Relaxed structures: Ga3Al3AsSb5

One point defect at a time was put into Ga3Al3AsSb5: Al vacancy (site 3 of 3); As-on-Ga antisite (next to 1 As and 3 Sb); As-on-Sb antisite (site 3 of 5). The perfect cell has 24 atoms. Its lattice was held, and the atoms relaxed.

Ga3Al3AsSb5 (P1), relaxed in LDA:
24
Lattice="-2.4511 -4.2554 6.9303 -2.4511 4.2554 6.9303 -8.5804 2.1277 -6.9205" pbc="T T T"
Ga -6.976 2.128 -1.138
Sb -4.486 2.127 -0.25
Al -0.108 0 0.084
Sb -8.63 -2.127 0.875
Sb -8.63 2.128 0.875
Ga -3.947 -0.001 1.185
As -1.638 0 2.036
Al -8.135 0 2.305
Al -8.135 4.256 2.305
Sb -5.664 0 3.153
Sb -5.664 4.255 3.153
Sb -9.826 0.001 4.317
Sb -9.826 4.256 4.317
Al -5.312 -2.128 4.624
Al -5.312 2.128 4.624
Sb -2.85 -2.128 5.485
Sb -2.85 2.128 5.485
Ga -9.427 2.128 5.792
Sb -6.938 2.127 6.68
Al -2.559 0 7.015
Ga -6.398 -0.001 8.115
As -4.089 0 8.967
Ga -3.712 -2.128 10.286
Ga -3.712 2.128 10.286

A neutral Al vacancy (site 3 of 3) in Ga3Al3AsSb5 (P1), 24-atom cell, relaxed in LDA:
23
Lattice="-2.4511 -4.2554 6.9303 -2.4511 4.2554 6.9303 -8.5804 2.1277 -6.9205" pbc="T T T"
Sb -7.408 0.017 -2.613
Ga -6.878 2.121 -1.116
Sb -4.309 2.118 -0.422
Al -0.183 0.081 0.008
Sb -8.654 -2.089 0.844
Sb -8.551 2.081 0.912
Ga -3.997 0.032 1.224
As -1.65 0.008 2.011
Al -8.112 4.292 2.32
Al -8.027 -0.055 2.388
Sb -5.615 4.502 3.317
Sb -5.543 -0.298 3.376
Sb -9.817 -0.012 4.329
Al -5.33 2.121 4.543
Sb -3.211 -2.091 5.314
Sb -2.856 2.128 5.481
Ga -9.403 2.138 5.787
Sb -6.907 2.131 6.677
Al -2.555 -0.063 6.976
Ga -6.448 -0.035 8.141
As -4.095 0.006 8.942
Ga -3.715 -2.121 10.275
Ga -3.793 2.137 10.309

A neutral As-on-Ga antisite (next to 1 As and 3 Sb) in Ga3Al3AsSb5 (P1), 24-atom cell, relaxed in LDA:
24
Lattice="-2.4511 -4.2554 6.9303 -2.4511 4.2554 6.9303 -8.5804 2.1277 -6.9205" pbc="T T T"
Ga -7.026 2.153 -1.173
Sb -4.538 2.217 -0.318
Al -0.094 -0.001 0.104
Sb -8.616 -2.13 0.873
Sb -8.635 2.14 0.867
As -3.93 -0.015 1.161
As -1.515 -0.006 2.115
Al -8.159 0.009 2.286
Al -8.143 4.257 2.307
Sb -5.716 0.001 3.206
Sb -5.669 4.257 3.15
Sb -9.849 0.022 4.288
Sb -9.816 4.25 4.327
Al -5.293 -2.146 4.626
Al -5.284 2.148 4.618
Sb -2.844 -2.136 5.505
Sb -2.841 2.136 5.499
Ga -9.446 2.117 5.78
Sb -6.966 2.013 6.607
Al -2.565 0.001 7.019
Ga -6.379 -0.008 8.149
As -4.076 0 8.978
Ga -3.721 -2.103 10.292
Ga -3.703 2.104 10.312

A neutral As-on-Sb antisite (site 3 of 5) in Ga3Al3AsSb5 (P1), 24-atom cell, relaxed in LDA:
24
Lattice="-2.4511 -4.2554 6.9303 -2.4511 4.2554 6.9303 -8.5804 2.1277 -6.9205" pbc="T T T"
Al -8.544 2.122 -6.796
Ga -6.988 2.127 -1.131
Sb -4.485 2.127 -0.251
As -8.621 -2.126 0.874
Sb -8.632 2.128 0.894
Ga -3.917 -0.001 1.177
As -1.592 -0.001 2.026
Al -8.158 -0.101 2.242
Al -8.176 4.359 2.234
Sb -5.668 -0.021 3.137
Sb -5.705 4.277 3.127
Sb -9.824 0 4.322
Sb -9.824 4.255 4.321
Al -5.291 -2.139 4.634
Al -5.36 2.139 4.602
Sb -2.823 -2.149 5.509
Sb -2.874 2.149 5.493
Ga -9.492 2.128 5.868
Sb -6.963 2.127 6.689
Al -2.56 0.006 7.008
Ga -6.396 -0.001 8.118
As -4.086 0 8.972
Ga -3.717 -2.134 10.297
Ga -3.708 2.133 10.293
